Relaxed structures: Ge2OF4

One point defect at a time was put into Ge2OF4: O vacancy; F vacancy (site 1 of 4). The perfect cell has 28 atoms. Its lattice was held, and the atoms relaxed.

Ge2OF4 (Cc), relaxed in r2SCAN+rVV10:
{"group": "Cc", "cell": {"a": 5.448, "b": 18.881, "c": 5.147, "beta": 120.26}, "sites": [["F", "4a", 0.0133, 0.4901, 0.8908], ["F", "4a", 0.0969, 0.076, 0.8743], ["F", "4a", 0.3351, 0.1407, 0.4086], ["F", "4a", 0.394, 0.2422, 0.8535], ["Ge", "4a", 0.259, 0.3031, 0.4833], ["Ge", "4a", 0.4197, 0.0871, 0.1909], ["O", "4a", 0.1877, 0.3766, 0.6603]]}

A neutral O vacancy in Ge2OF4 (Cc), 28-atom cell, relaxed in r2SCAN+rVV10:
27
Lattice="5.4472 0 -0.1145 -0.0739 0 8.8943 -0.0369 -9.4407 4.4471" pbc="T T T"
F 2.045 -3.374 1.743
Ge 4.089 -0.908 2.038
O 5.015 -2.305 2.663
Ge 1.01 -3.14 3.075
F 0.805 -4.6 3.925
F 3.275 -6.125 4.026
F 2.001 -2.181 4.125
Ge 0.138 -8.124 4.501
Ge 2.164 -6.549 5.31
F 4.344 -3.28 5.903
F 2.789 -0.19 5.969
F 0.242 -9.28 6.067
F 2.164 -5.035 6.196
F 3.37 -7.404 6.341
Ge 1.113 -1.01 6.545
O 1.909 -2.436 7.306
Ge 3.468 -3.109 7.353
F 4.241 -9.349 8.206
F 0.361 -6.297 8.208
F 4.495 -2.012 8.238
F 3.609 -4.53 8.284
Ge 2.584 -8.449 8.77
O 3.446 -7.091 9.596
Ge 4.982 -6.383 9.583
F 5.092 -4.868 10.355
F 0.619 -7.34 10.663
F 1.408 -9.275 12.68

A neutral O vacancy in Ge2OF4 (Cc), 28-atom cell, relaxed in rVV10:
27
Lattice="5.6015 0 -0.1403 -0.1149 0 9.0512 -0.0574 -9.6176 4.5256" pbc="T T T"
F 2.014 -3.255 1.643
Ge 4.111 -0.975 2.053
O 5.018 -2.47 2.66
Ge 1 -3.097 3.05
F 1.092 -4.552 3.998
F 1.952 -1.952 4.023
F 3.559 -6.496 4.203
Ge 0.08 -8.33 4.546
Ge 2.223 -6.671 5.414
F 4.538 -3.183 6.014
F 2.811 -0.178 6.086
F 0.141 -9.482 6.175
F 2.497 -5.162 6.358
F 3.234 -7.778 6.546
Ge 1.128 -1.063 6.615
O 1.937 -2.555 7.364
Ge 3.587 -3.058 7.469
F 4.506 -1.784 8.337
F 4.258 -9.573 8.352
F 0.352 -6.514 8.404
F 3.911 -4.416 8.506
Ge 2.559 -8.584 8.848
O 3.4 -7.126 9.655
Ge 5.03 -6.586 9.743
F 5.286 -5.119 10.64
F 0.404 -7.72 10.855
F 1.366 -9.488 12.934

A neutral F vacancy (site 1 of 4) in Ge2OF4 (Cc), 28-atom cell, spin-polarized, relaxed in r2SCAN+rVV10:
27
Lattice="5.4472 0 -0.1145 -0.0739 0 8.8943 -0.0369 -9.4407 4.4471" pbc="T T T"
F 0.079 -0.108 1.539
Ge 4.039 -1.078 2.16
O 5.051 -2.334 2.943
Ge 1.166 -3.076 3.089
F 3.109 -6.098 3.815
F 0.969 -4.512 4.064
Ge 5.213 -8.424 4.204
F 2.138 -2.12 4.229
O 0.614 -7.019 5.063
Ge 2.163 -6.348 5.213
F 4.503 -3.374 6.022
F 2.837 -0.092 5.978
F 3.174 -7.472 6.082
F 2.27 -4.993 6.247
Ge 1.206 -1.02 6.543
Ge 3.625 -3.071 7.444
O 2.096 -2.357 7.384
F 4.202 -9.272 8.157
F 0.351 -6.216 8.196
F 4.714 -2.054 8.339
F 3.616 -4.469 8.429
Ge 2.537 -8.433 8.765
O 3.39 -7.015 9.511
Ge 4.964 -6.394 9.558
F 5.182 -4.949 10.442
F 0.549 -7.467 10.568
F 1.343 -9.285 12.628

A neutral F vacancy (site 1 of 4) in Ge2OF4 (Cc), 28-atom cell, spin-polarized, relaxed in rVV10:
27
Lattice="5.6015 0 -0.1403 -0.1149 0 9.0512 -0.0574 -9.6176 4.5256" pbc="T T T"
F 0.044 -0.11 1.602
Ge 4.088 -1.076 2.165
O 5.019 -2.524 2.806
Ge 1.092 -3.101 3.12
F 3.151 -6.321 3.88
F 1.038 -4.49 4.247
F 1.938 -1.896 4.226
Ge 5.335 -8.554 4.265
O 0.563 -7.079 5.168
Ge 2.192 -6.537 5.322
F 4.566 -3.251 6.057
F 2.91 -0.099 6.141
F 3.152 -7.786 6.163
F 2.451 -5.196 6.406
Ge 1.208 -1.045 6.667
Ge 3.687 -3.045 7.544
O 2.06 -2.484 7.509
F 4.308 -9.489 8.345
F 0.398 -6.494 8.304
F 4.714 -1.879 8.414
F 3.893 -4.457 8.545
Ge 2.623 -8.571 8.951
O 3.501 -7.075 9.668
Ge 5.15 -6.579 9.683
F 0.523 -7.756 10.734
F -0.064 -5.124 10.704
F 1.308 -9.453 12.898
